Relaxed structures: TiFeO3

In TiFeO3, every Ti atom was replaced by V, Mn or Co. Each began in the structure of TiFeO3, and the atoms and the lattice relaxed within its symmetry.

TiFeO3 (R3c), spin-polarized, relaxed in HSE06:
{"group": "R3c", "cell": {"a": 5.128, "c": 13.681}, "sites": [["Fe", "6a", 0, 0, 0.4974], ["O", "18b", 0.0066, 0.3776, 0.0574], ["Ti", "6a", 0, 0, 0.2865]]}

VFeO3 (R3), spin-polarized, relaxed in PBEsol (doubtful):
{"group": "R3", "cell": {"a": 4.892, "c": 13.732}, "sites": [["Fe", "3a", 0, 0, 0.4907], ["Fe", "3a", 0, 0, 0.9907], ["O", "9b", 0.0067, 0.6467, 0.5572], ["O", "9b", 0.0086, 0.3592, 0.0559], ["V", "3a", 0, 0, 0.296], ["V", "3a", 0, 0, 0.7953]]}

VFeO3 (R3), spin-polarized, relaxed in r2SCAN (doubtful):
{"group": "R3", "cell": {"a": 5.017, "c": 13.776}, "sites": [["Fe", "3a", 0, 0, 0.4966], ["Fe", "3a", 0, 0, 0.9971], ["O", "9b", 0.004, 0.3097, 0.3888], ["O", "9b", 0.0115, 0.6988, 0.8897], ["V", "3a", 0, 0, 0.2911], ["V", "3a", 0, 0, 0.7922]]}

VFeO3 (R3), spin-polarized, relaxed in HSE06 (doubtful):
{"group": "R3", "cell": {"a": 5.044, "c": 13.745}, "sites": [["Fe", "3a", 0, 0, 0.003], ["Fe", "3a", 0, 0, 0.5026], ["O", "9b", 0.0002, 0.3046, 0.6108], ["O", "9b", 0.0304, 0.6703, 0.7772], ["V", "3a", 0, 0, 0.209], ["V", "3a", 0, 0, 0.7093]]}

MnFeO3 (R3), spin-polarized, unstable to distortion according to a learned potential, relaxed in r2SCAN:
{"group": "R3", "cell": {"a": 5.034, "c": 13.715}, "sites": [["Fe", "3a", 0, 0, 0.5073], ["Fe", "3a", 0, 0, 0.9996], ["Mn", "3a", 0, 0, 0.2034], ["Mn", "3a", 0, 0, 0.7141], ["O", "9b", 0.0064, 0.7065, 0.1127], ["O", "9b", 0.025, 0.3453, 0.2751]]}

MnFeO3 (R3), spin-polarized, unstable to distortion according to a learned potential, relaxed in HSE06:
{"group": "R3", "cell": {"a": 5.059, "c": 13.732}, "sites": [["Fe", "3a", 0, 0, 0.5107], ["Fe", "3a", 0, 0, 0.9986], ["Mn", "3a", 0, 0, 0.202], ["Mn", "3a", 0, 0, 0.7205], ["O", "9b", 0.0176, 0.338, 0.272], ["O", "9b", 0.0203, 0.7222, 0.1133]]}

CoFeO3 (R3c), spin-polarized, relaxed in PBEsol:
{"group": "R3c", "cell": {"a": 4.828, "c": 13.153}, "sites": [["Co", "6a", 0, 0, 0.2944], ["Fe", "6a", 0, 0, 0.4956], ["O", "18b", 0.0113, 0.3127, 0.3887]]}

CoFeO3 (R3c), spin-polarized, relaxed in HSE06:
{"group": "R3c", "cell": {"a": 4.908, "c": 13.183}, "sites": [["Co", "6a", 0, 0, 0.2944], ["Fe", "6a", 0, 0, 0.4984], ["O", "18b", 0.0194, 0.3117, 0.3878]]}

CoFeO3 (R3c), held on the lattice of TiFeO3, spin-polarized, relaxed in PBEsol:
{"group": "R3c", "cell": {"a": 5.013, "c": 13.733}, "sites": [["Co", "6a", 0, 0, 0.2055], ["Fe", "6a", 0, 0, 0.003], ["O", "18b", 0.0358, 0.3569, 0.2785]]}
